Relaxed structures: NiSe

In NiSe, every Se atom was replaced by S or Te. Each began in the structure of NiSe, and the atoms and the lattice relaxed within its symmetry.

NiTe (P63/mmc), relaxed in r2SCAN+rVV10 (VASP):
{"group": "P6_3/mmc", "cell": {"a": 3.979, "c": 5.271}, "sites": [["Ni", "2a", 0, 0, 0], ["Te", "2d", "1/3", "2/3", 0.75]]}

NiTe (P63/mmc), relaxed in LDA (CP2K):
{"group": "P6_3/mmc", "cell": {"a": 3.975, "c": 5.125}, "sites": [["Ni", "2a", 0, 0, 0], ["Te", "2d", "1/3", "2/3", 0.75]]}

NiS (P63/mmc), held on the lattice of NiSe, spin-polarized, relaxed in r2SCAN+rVV10 (VASP):
{"group": "P6_3/mmc", "cell": {"a": 3.643, "c": 5.236}, "sites": [["Ni", "2a", 0, 0, 0], ["S", "2d", "1/3", "2/3", 0.75]]}

NiS (P63/mmc), held on the lattice of NiSe, spin-polarized, relaxed in LDA (CP2K):
{"group": "P6_3/mmc", "cell": {"a": 3.638, "c": 4.999}, "sites": [["Ni", "2a", 0, 0, 0], ["S", "2d", "1/3", "2/3", 0.75]]}
